Relaxed structures: In3As2Sb

In In3As2Sb, every In atom was replaced by Al or Ga. Each began in the structure of In3As2Sb, and the atoms and the lattice relaxed within its symmetry.

Ga3As2Sb (P3m1), held on the lattice of In3As2Sb, relaxed in PBEsol (VASP):
{"group": "P3m1", "cell": {"a": 4.409, "c": 10.812}, "sites": [["As", "1b", "1/3", "2/3", 0.659], ["As", "1c", "2/3", "1/3", 0.3377], ["Ga", "1a", 0, 0, 0.7373], ["Ga", "1b", "1/3", "2/3", 0.4164], ["Ga", "1c", "2/3", "1/3", 0.0969], ["Sb", "1a", 0, 0, 0.0026]]}
